La6As2SbP3 (C2/m)

This crystal was built from La6As2SbBi3 (C2/m) by replacing Bi by P.

Structure relaxed by r2SCAN in our DFT code. Also run on that structure: TM (VASP). Relaxed separately: PBEsol (our DFT code) and the machine-learned potential MACE-MPA-0.

Computing times, on virtual CPUs of a shared AMD EPYC server
Method | k-points | One run
r2SCAN (our DFT code) | 7×4×7 | 91 s on 2 CPUs
PBEsol (our DFT code) | 7×4×7 | 1.9 min on 1 CPU
LAK (VASP) | 7×4×7 | not given
TM (VASP) | 7×4×7 | not given
HSE06 (our DFT code) | 7×4×7 | 64 s on 12 CPUs
MACE-MPA-0 | n/a | under 1 s on 1 CPU
One run is the wall time to compute the 12-atom cell from scratch, at fixed geometry with those k-points, plus any analysis of its bands, orbitals and charges, which differs between methods.

The formation energy's elemental references include orthorhombic P. TM is Tao and Mo's meta-GGA, which comes from an expansion of the density matrix. The density of states is a broadened average over interpolated bands, and can be 20% or more from the value at the Fermi level itself.

The crystal is monoclinic (C2/m). Its primitive cell in POSCAR format:
La6As2SbP3
1.0
0 4.3752 0
-2.0493 0 8.5363
9.5521 -2.1876 0.0232
As Sb La P
2 1 6 3
Direct
0.3327 0.1653 0.6655
0.6673 0.8347 0.3345
0 0.5 0
0.172 0.5835 0.3441
0.828 0.4165 0.6559
0.1664 0.086 0.3329
0.8336 0.914 0.6671
0.501 0.236 0.002
0.499 0.764 0.998
0 0 0
0.3335 0.6681 0.667
0.6665 0.3319 0.333

Property | r2SCAN | PBEsol | MACE-MPA-0 | TM
Formation energy (eV/atom) | −1.763 | −1.484 | −1.517 | n/a
Volume per atom (Å³) | 29.75 | 28.38 | 29.54 | n/a
Bulk modulus (GPa) | n/a | 71 | 63 | n/a
Density of states within 0.4 eV of E_F (states/eV per atom) | 0.11 | 0.21 | n/a | 0.18
Shear modulus (GPa) | n/a | 41 | 42 | n/a
Debye temperature from elasticity (K) | n/a | 288 | 290 | n/a

It has no band gap in r2SCAN. It has none in HSE06 either.

At 0 K, r2SCAN finds no imaginary vibration at the zone centre.